Relaxed structures: RhInBi

In RhInBi, one Rh atom in 8 was replaced by Fe, Cu or Ir. All runs used one cell of 24 atoms, in which the atoms and the lattice relaxed.

RhInBi (F-43m), relaxed in PBEsol:
{"group": "F-43m", "cell": {"a": 6.455}, "sites": [["Bi", "4c", 0.25, 0.25, 0.25], ["In", "4d", 0.25, 0.25, 0.75], ["Rh", "4a", 0, 0, 0]]}

RhInBi (F-43m), relaxed in HSE06:
{"group": "F-43m", "cell": {"a": 6.463}, "sites": [["Bi", "4c", 0.25, 0.25, 0.25], ["In", "4d", 0.25, 0.25, 0.75], ["Rh", "4a", 0, 0, 0]]}

Fe substituting for Rh in RhInBi (F-43m), 1 in 8, spin-polarized, relaxed in r2SCAN:
{"group": "F-43m", "cell": {"a": 12.995}, "sites": [["Bi", "16e", 0.1245, 0.1245, 0.3755], ["Bi", "16e", 0.1246, 0.1246, 0.8754], ["Fe", "4a", 0, 0, 0], ["In", "16e", 0.1251, 0.1251, 0.6251], ["In", "16e", 0.1269, 0.1269, 0.1269], ["Rh", "4b", 0, 0, 0.5], ["Rh", "24g", 0.0002, 0.25, 0.75]]}

Fe substituting for Rh in RhInBi (F-43m), 1 in 8, spin-polarized, relaxed in PBEsol:
{"group": "F-43m", "cell": {"a": 12.897}, "sites": [["Bi", "16e", 0.123, 0.123, 0.877], ["Bi", "16e", 0.1246, 0.1246, 0.3754], ["Fe", "4a", 0, 0, 0], ["In", "16e", 0.1256, 0.1256, 0.6256], ["In", "16e", 0.1257, 0.1257, 0.1257], ["Rh", "4b", 0, 0, 0.5], ["Rh", "24g", 0.0002, 0.25, 0.75]]}

Cu substituting for Rh in RhInBi (F-43m), 1 in 8, relaxed in r2SCAN:
{"group": "F-43m", "cell": {"a": 12.997}, "sites": [["Bi", "16e", 0.1237, 0.1237, 0.3763], ["Bi", "16e", 0.1241, 0.1241, 0.8759], ["Cu", "4a", 0, 0, 0], ["In", "16e", 0.1259, 0.1259, 0.6259], ["In", "16e", 0.1289, 0.1289, 0.1289], ["Rh", "4b", 0, 0, 0.5], ["Rh", "24g", 0.0004, 0.25, 0.75]]}

Cu substituting for Rh in RhInBi (F-43m), 1 in 8, relaxed in PBEsol:
{"group": "F-43m", "cell": {"a": 12.92}, "sites": [["Bi", "16e", 0.124, 0.124, 0.376], ["Bi", "16e", 0.1245, 0.1245, 0.8755], ["Cu", "4a", 0, 0, 0], ["In", "16e", 0.1256, 0.1256, 0.6256], ["In", "16e", 0.1282, 0.1282, 0.1282], ["Rh", "4b", 0, 0, 0.5], ["Rh", "24g", 0.0004, 0.25, 0.75]]}

Ir substituting for Rh in RhInBi (F-43m), 1 in 8, relaxed in r2SCAN:
{"group": "F-43m", "cell": {"a": 12.99}, "sites": [["Bi", "16e", 0.1252, 0.1252, 0.3748], ["Bi", "16e", 0.1258, 0.1258, 0.8742], ["In", "16e", 0.1245, 0.1245, 0.6245], ["In", "16e", 0.1248, 0.1248, 0.1248], ["Ir", "4a", 0, 0, 0], ["Rh", "4b", 0, 0, 0.5], ["Rh", "24g", 0.0001, 0.25, 0.25]]}

Ir substituting for Rh in RhInBi (F-43m), 1 in 8, relaxed in PBEsol:
{"group": "F-43m", "cell": {"a": 12.92}, "sites": [["Bi", "16e", 0.1252, 0.1252, 0.3748], ["Bi", "16e", 0.1259, 0.1259, 0.8741], ["In", "16e", 0.1245, 0.1245, 0.6245], ["In", "16e", 0.1249, 0.1249, 0.1249], ["Ir", "4a", 0, 0, 0], ["Rh", "4b", 0, 0, 0.5], ["Rh", "24g", 0.0001, 0.25, 0.25]]}

Ir substituting for Rh in RhInBi (F-43m), 1 in 8, relaxed in HSE06:
{"group": "F-43m", "cell": {"a": 12.934}, "sites": [["Bi", "16e", 0.1252, 0.1252, 0.3748], ["Bi", "16e", 0.1257, 0.1257, 0.8743], ["In", "16e", 0.1245, 0.1245, 0.6245], ["In", "16e", 0.1248, 0.1248, 0.1248], ["Ir", "4a", 0, 0, 0], ["Rh", "4b", 0, 0, 0.5], ["Rh", "24g", 0.0001, 0.25, 0.25]]}
